Orthorhombic Ti2V4Co5Ir from first principles

Ti2V4Co5Ir was derived from Ti6Co5Ni (Immm) by replacing Ni by Ir, then replacing 66.7% of the Ti by V in an ordered pattern.

Structure relaxed by PBEsol in a DFT program. Also run on that structure: the hybrid HSE06. Relaxed separately: the machine-learned potential PET-OMat-S.

Computing times, on virtual CPUs of a shared AMD EPYC server
Method | k-points | One run
PBEsol | 8×8×8 | 2 min on 4 CPUs
r2SCAN | 8×8×8 | 2.5 min on 6 CPUs
HSE06 | 8×8×8 | 5 min on 16 CPUs
PET-OMat-S | n/a | under 1 s on 1 CPU
One run is the wall time to compute the 12-atom cell from scratch, at fixed geometry with those k-points, plus any analysis of its bands, orbitals and charges, which differs between methods.

HSE06 tends to make a metal's bands too wide and its moments too large, so a GGA is often nearer to measurement. Bulk Ti2V4Co5Ir was computed with parallel spins. At its relaxed geometry under PBEsol, one antiparallel start ends within 15 meV per magnetic atom, so the true order is left open.

data_Ti2V4Co5Ir
_symmetry_space_group_name_H-M 'Imm2'
_symmetry_Int_Tables_number 44
_cell_length_a 4.125
_cell_length_b 12.386
_cell_length_c 5.827
_cell_angle_alpha 90
_cell_angle_beta 90
_cell_angle_gamma 90
loop_
_atom_site_label
_atom_site_fract_x
_atom_site_fract_y
_atom_site_fract_z
V1 0 0 0.7618
V2 0 0 0.2352
Ti1 0 0.3266 0.7458
V3 0 0.3338 0.2544
Co1 0.5 0 0.0037
Co2 0 0.1651 0.0033
Co3 0 0.162 0.4973
Ir1 0.5 0 0.4977

At 0 K, PET-OMat-S finds no imaginary vibration in a supercell of 48 atoms. Its PBEsol energy of mixing from Ti6Co5Ir and V6Co5Ir in the Immm structure is +12 meV/atom.

Property | Method and value
Formation energy (eV/atom) | PBEsol gives −0.237, PET-OMat-S gives −0.242
Spin moment per atom (μB) | PBEsol gives 0.75, HSE06 gives 0.84
Volume per atom (Å³) | PBEsol gives 12.41, PET-OMat-S gives 12.90
Bulk modulus (GPa) | PET-OMat-S gives 181

It has no band gap in PBEsol, and the states at the Fermi level are mainly V d and Co d. It has none in HSE06 either.